Relaxed structures: TaIrSi

In TaIrSi, every Si atom was replaced by Ge or Sn. Each began in the structure of TaIrSi, and the atoms and the lattice relaxed within its symmetry.

TaIrSi (F-43m), relaxed in LDA (VASP):
{"group": "F-43m", "cell": {"a": 5.877}, "sites": [["Ir", "4c", 0.25, 0.25, 0.25], ["Si", "4b", 0, 0, 0.5], ["Ta", "4a", 0, 0, 0]]}

TaIrSn (F-43m), relaxed in LDA (VASP):
{"group": "F-43m", "cell": {"a": 6.138}, "sites": [["Ir", "4c", 0.25, 0.25, 0.25], ["Sn", "4b", 0, 0, 0.5], ["Ta", "4a", 0, 0, 0]]}
